Relaxed structures: CdZnNCl

Films of CdZnNCl with (11-20) faces were cut to different thicknesses. Each has the bulk's composition, and bare surfaces. Indices refer to the conventional cell of the ordered crystal (R3m). The in-plane lattice was held at the bulk's, and all atoms relaxed.

The (11-20) surface of CdZnNCl (R3m), 3.5 Å film, relaxed in PBEsol (GPAW):
8
Lattice="7.1483 -0.0065 0 -1.6718 5.7592 0 0 0 14.7341" pbc="T T F"
Cl 5.829 0.793 6.435
N 1.658 3.793 6.357
Cd -0.269 3.012 6.602
Zn 1.53 5.349 7.312
Zn 2.366 2.469 7.422
Cd 0.567 0.133 8.132
Cl 4.993 3.673 8.299
N 2.494 0.913 8.377

The (11-20) surface of CdZnNCl (R3m), 5.2 Å film, relaxed in PBEsol (GPAW):
12
Lattice="7.1483 -0.0065 0 -1.6718 5.7592 0 0 0 16.4681" pbc="T T F"
Cl 5.986 0.725 6.084
Cd 0.165 2.705 6.22
N 1.807 3.858 6.452
Zn 1.197 5.501 6.973
Cd 0.153 0.062 8.234
N 2.159 0.983 8.234
Zn 2.274 3.027 8.234
Cl 5.021 3.432 8.234
Zn 1.197 5.501 9.496
N 1.807 3.858 10.016
Cd 0.165 2.705 10.248
Cl 5.986 0.725 10.384

The (11-20) surface of CdZnNCl (R3m), 6.9 Å film, relaxed in PBEsol (GPAW):
16
Lattice="7.1483 -0.0065 0 -1.6718 5.7592 0 0 0 18.2022" pbc="T T F"
Cl 6.136 0.731 5.882
Cd 0.309 2.698 5.988
N 1.882 3.851 6.476
Zn 1.272 5.418 7.172
Cd 0.237 0.159 8.135
Cl 4.969 3.494 8.114
Zn 2.113 2.874 8.182
N 2.249 0.91 8.334
N 1.413 3.789 9.868
Zn 1.277 5.754 10.02
Cl 5.805 0.615 10.088
Cd -0.599 3.038 10.067
Zn 2.108 2.538 11.031
N 2.718 0.971 11.727
Cd -0.527 5.578 12.214
Cl 5.301 3.611 12.321
